Relaxed structures: Ta2WMoN4

In Ta2WMoN4, one Ta atom in 8 (site 2 of 2) was replaced by V, Hf or Bi. All runs used one cell of 32 atoms, in which the atoms and the lattice relaxed.

Ta2WMoN4 (P2/m), relaxed in r2SCAN:
{"group": "P2/m", "cell": {"a": 4.923, "b": 2.909, "c": 5.794, "beta": 90.08}, "sites": [["Mo", "1e", 0.5, 0.5, 0], ["N", "2m", 0.3375, 0, 0.7483], ["N", "2n", 0.1576, 0.5, 0.2511], ["Ta", "1a", 0, 0, 0], ["Ta", "1h", 0.5, 0.5, 0.5], ["W", "1c", 0, 0, 0.5]]}

Ta2WMoN4 (P2/m), relaxed in PBEsol:
{"group": "P2/m", "cell": {"a": 4.914, "b": 2.888, "c": 5.762, "beta": 90.08}, "sites": [["Mo", "1e", 0.5, 0.5, 0], ["N", "2m", 0.3363, 0, 0.7493], ["N", "2n", 0.1595, 0.5, 0.2513], ["Ta", "1a", 0, 0, 0], ["Ta", "1h", 0.5, 0.5, 0.5], ["W", "1c", 0, 0, 0.5]]}

Ta2WMoN4 (P2/m), relaxed in HSE06:
{"group": "P2/m", "cell": {"a": 4.886, "b": 2.91, "c": 5.757, "beta": 90.11}, "sites": [["Mo", "1e", 0.5, 0.5, 0], ["N", "2m", 0.3395, 0, 0.7488], ["N", "2n", 0.1559, 0.5, 0.2511], ["Ta", "1a", 0, 0, 0], ["Ta", "1h", 0.5, 0.5, 0.5], ["W", "1c", 0, 0, 0.5]]}

V substituting for Ta (site 2 of 2) in Ta2WMoN4 (P2/m), 1 in 8, relaxed in r2SCAN:
{"group": "C2/m", "cell": {"a": 9.84, "b": 11.574, "c": 7.568, "beta": 130.43}, "sites": [["Mo", "4e", 0.25, 0.25, 0], ["Mo", "4i", 0.2475, 0, 0.9942], ["N", "4i", 0.0455, 0.5, 0.2502], ["N", "4i", 0.0471, 0, 0.257], ["N", "8j", 0.0466, 0.2497, 0.2519], ["N", "8j", 0.2035, 0.1231, 0.7446], ["N", "8j", 0.2053, 0.3747, 0.7468], ["Ta", "2d", 0, 0.5, 0.5], ["Ta", "4g", 0, 0.124, 0], ["Ta", "4g", 0, 0.3749, 0], ["Ta", "4h", 0, 0.2463, 0.5], ["V", "2c", 0, 0, 0.5], ["W", "8j", 0.2484, 0.1238, 0.5002]]}

V substituting for Ta (site 2 of 2) in Ta2WMoN4 (P2/m), 1 in 8, relaxed in PBEsol:
{"group": "C2/m", "cell": {"a": 9.812, "b": 11.494, "c": 7.538, "beta": 130.51}, "sites": [["Mo", "4e", 0.25, 0.25, 0], ["Mo", "4i", 0.2475, 0, 0.9944], ["N", "4i", 0.0449, 0.5, 0.2506], ["N", "4i", 0.0456, 0, 0.2566], ["N", "8j", 0.0459, 0.2498, 0.252], ["N", "8j", 0.204, 0.1228, 0.7454], ["N", "8j", 0.2066, 0.3748, 0.7484], ["Ta", "2d", 0, 0.5, 0.5], ["Ta", "4g", 0, 0.1243, 0], ["Ta", "4g", 0, 0.375, 0], ["Ta", "4h", 0, 0.247, 0.5], ["V", "2c", 0, 0, 0.5], ["W", "8j", 0.2484, 0.1238, 0.5001]]}

V substituting for Ta (site 2 of 2) in Ta2WMoN4 (P2/m), 1 in 8, relaxed in HSE06:
{"group": "C2/m", "cell": {"a": 9.758, "b": 11.586, "c": 7.511, "beta": 130.32}, "sites": [["Mo", "4e", 0.25, 0.25, 0], ["Mo", "4i", 0.2483, 0, 0.9951], ["N", "4i", 0.0442, 0, 0.2514], ["N", "4i", 0.0446, 0.5, 0.2481], ["N", "8j", 0.051, 0.2502, 0.256], ["N", "8j", 0.2022, 0.1225, 0.7458], ["N", "8j", 0.2043, 0.3748, 0.7462], ["Ta", "2d", 0, 0.5, 0.5], ["Ta", "4g", 0, 0.125, 0], ["Ta", "4g", 0, 0.3743, 0], ["Ta", "4h", 0, 0.2458, 0.5], ["V", "2c", 0, 0, 0.5], ["W", "8j", 0.2468, 0.1195, 0.4999]]}

Hf substituting for Ta (site 2 of 2) in Ta2WMoN4 (P2/m), 1 in 8, relaxed in r2SCAN:
{"group": "C2/m", "cell": {"a": 9.888, "b": 11.678, "c": 7.603, "beta": 130.4}, "sites": [["Hf", "2c", 0, 0, 0.5], ["Mo", "4e", 0.25, 0.25, 0], ["Mo", "4i", 0.2499, 0, 0.9993], ["N", "4i", 0.0509, 0.5, 0.2567], ["N", "4i", 0.0527, 0, 0.2559], ["N", "8j", 0.0427, 0.2493, 0.2463], ["N", "8j", 0.2064, 0.1276, 0.7469], ["N", "8j", 0.2066, 0.3754, 0.7508], ["Ta", "2d", 0, 0.5, 0.5], ["Ta", "4g", 0, 0.1242, 0], ["Ta", "4g", 0, 0.3765, 0], ["Ta", "4h", 0, 0.2528, 0.5], ["W", "8j", 0.247, 0.3687, 0.5003]]}

Hf substituting for Ta (site 2 of 2) in Ta2WMoN4 (P2/m), 1 in 8, relaxed in PBEsol:
{"group": "C2/m", "cell": {"a": 9.855, "b": 11.581, "c": 7.576, "beta": 130.45}, "sites": [["Hf", "2c", 0, 0, 0.5], ["Mo", "4e", 0.25, 0.25, 0], ["Mo", "4i", 0.2497, 0, 0.9995], ["N", "4i", 0.0468, 0.5, 0.2525], ["N", "4i", 0.0491, 0, 0.2519], ["N", "8j", 0.0442, 0.2495, 0.2497], ["N", "8j", 0.2072, 0.3754, 0.7511], ["N", "8j", 0.2081, 0.1273, 0.7496], ["Ta", "2d", 0, 0.5, 0.5], ["Ta", "4g", 0, 0.1248, 0], ["Ta", "4g", 0, 0.3756, 0], ["Ta", "4h", 0, 0.252, 0.5], ["W", "8j", 0.2479, 0.3726, 0.5003]]}

Hf substituting for Ta (site 2 of 2) in Ta2WMoN4 (P2/m), 1 in 8, relaxed in HSE06:
{"group": "C2/m", "cell": {"a": 9.813, "b": 11.683, "c": 7.551, "beta": 130.34}, "sites": [["Hf", "2c", 0, 0, 0.5], ["Mo", "4e", 0.25, 0.25, 0], ["Mo", "4i", 0.25, 0, 0.9996], ["N", "4i", 0.0516, 0.5, 0.2562], ["N", "4i", 0.0536, 0, 0.2551], ["N", "8j", 0.0437, 0.2493, 0.2469], ["N", "8j", 0.2056, 0.3753, 0.7511], ["N", "8j", 0.2062, 0.1278, 0.7481], ["Ta", "2d", 0, 0.5, 0.5], ["Ta", "4g", 0, 0.1243, 0], ["Ta", "4g", 0, 0.3764, 0], ["Ta", "4h", 0, 0.2522, 0.5], ["W", "8j", 0.2467, 0.3688, 0.5002]]}

Bi substituting for Ta (site 2 of 2) in Ta2WMoN4 (P2/m), 1 in 8, relaxed in r2SCAN:
{"group": "C2/m", "cell": {"a": 10.001, "b": 11.796, "c": 7.672, "beta": 130.58}, "sites": [["Bi", "2c", 0, 0, 0.5], ["Mo", "4e", 0.25, 0.25, 0], ["Mo", "4i", 0.2467, 0.5, 0.9929], ["N", "4i", 0.1797, 0.5, 0.2321], ["N", "4i", 0.2095, 0, 0.2638], ["N", "8j", 0.0424, 0.1376, 0.7647], ["N", "8j", 0.0451, 0.3756, 0.7518], ["N", "8j", 0.2055, 0.2506, 0.246], ["Ta", "2d", 0, 0.5, 0.5], ["Ta", "4g", 0, 0.1187, 0], ["Ta", "4g", 0, 0.374, 0], ["Ta", "4h", 0, 0.2549, 0.5], ["W", "8j", 0.2416, 0.3646, 0.4994]]}

Bi substituting for Ta (site 2 of 2) in Ta2WMoN4 (P2/m), 1 in 8, relaxed in PBEsol:
{"group": "C2/m", "cell": {"a": 9.963, "b": 11.694, "c": 7.643, "beta": 130.62}, "sites": [["Bi", "2c", 0, 0, 0.5], ["Mo", "4e", 0.25, 0.25, 0], ["Mo", "4i", 0.246, 0.5, 0.9932], ["N", "4i", 0.1809, 0.5, 0.2341], ["N", "4i", 0.2089, 0, 0.2594], ["N", "8j", 0.0423, 0.1373, 0.7646], ["N", "8j", 0.0448, 0.3754, 0.752], ["N", "8j", 0.2069, 0.2503, 0.248], ["Ta", "2d", 0, 0.5, 0.5], ["Ta", "4g", 0, 0.1203, 0], ["Ta", "4g", 0, 0.3738, 0], ["Ta", "4h", 0, 0.2542, 0.5], ["W", "8j", 0.2427, 0.3669, 0.4992]]}

Bi substituting for Ta (site 2 of 2) in Ta2WMoN4 (P2/m), 1 in 8, relaxed in HSE06:
{"group": "C2/m", "cell": {"a": 9.927, "b": 11.796, "c": 7.615, "beta": 130.55}, "sites": [["Bi", "2c", 0, 0, 0.5], ["Mo", "4e", 0.25, 0.25, 0], ["Mo", "4i", 0.2471, 0.5, 0.9933], ["N", "4i", 0.1795, 0.5, 0.2338], ["N", "4i", 0.2074, 0, 0.2625], ["N", "8j", 0.0428, 0.1379, 0.7638], ["N", "8j", 0.047, 0.3757, 0.7525], ["N", "8j", 0.2051, 0.251, 0.2465], ["Ta", "2d", 0, 0.5, 0.5], ["Ta", "4g", 0, 0.1193, 0], ["Ta", "4g", 0, 0.3744, 0], ["Ta", "4h", 0, 0.2546, 0.5], ["W", "8j", 0.241, 0.3649, 0.4995]]}
